Computed properties of MgSc3Se (Cmcm)

This crystal was built from MgSc3O (Pm-3m; itself a constructed crystal) by relaxing it anew from a structure of space group Cmcm, then replacing O by Se.

VASP relaxed the cell in r2SCAN, with PBE PAW potentials (Mg, Sc_sv, Se), a 520 eV cutoff, Gaussian smearing of 0.1 eV. That geometry also served for TM (VASP). A copy was also relaxed with PBEsol (GPAW) and the machine-learned potential SevenNet-l3i5.

Computing times, on virtual CPUs of a shared Intel Xeon server
Method | k-points | One run
r2SCAN (VASP) | 10×10×4 | not given
PBEsol (GPAW) | 10×10×4 | 59 min on 8 CPUs
TM (VASP) | 10×10×4 | not given
SevenNet-l3i5 | n/a | under 1 s on 1 CPU
One run is the wall time to compute the 10-atom cell from scratch, at fixed geometry with those k-points, plus any analysis of its bands, orbitals and charges, which differs between methods.

TM is Tao and Mo's meta-GGA, which comes from an expansion of the density matrix. The density of states is a broadened average over interpolated bands, and can be 20% or more from the value at the Fermi level itself. A review of the runs doubts the density of states, as the average over energy may be far from the value at the Fermi level itself, and can even change the other way.

Formation energy (eV/atom): r2SCAN gives −0.664, SevenNet-l3i5 gives −0.597
Volume per atom (Å³): r2SCAN gives 23.72, PBEsol gives 22.89, SevenNet-l3i5 gives 22.88
Bulk modulus (GPa): SevenNet-l3i5 gives 73
Density of states at E_F (states/eV per atom): r2SCAN gives 0.81, PBEsol gives 0.90, TM gives 0.89

It has no band gap in r2SCAN, and the states at the Fermi level are mainly Sc d.

At 0 K, SevenNet-l3i5 finds a vibration that is very soft or unstable.

data_MgSc3Se
_symmetry_space_group_name_H-M 'Cmcm'
_symmetry_Int_Tables_number 63
_cell_length_a 3.7
_cell_length_b 12.538
_cell_length_c 10.226
_cell_angle_alpha 90
_cell_angle_beta 90
_cell_angle_gamma 90
loop_
_atom_site_label
_atom_site_fract_x
_atom_site_fract_y
_atom_site_fract_z
Se1 0 0 0
Mg1 0 0.255 0.25
Sc1 0 0.0397 0.75
Sc2 0 0.6449 0.0434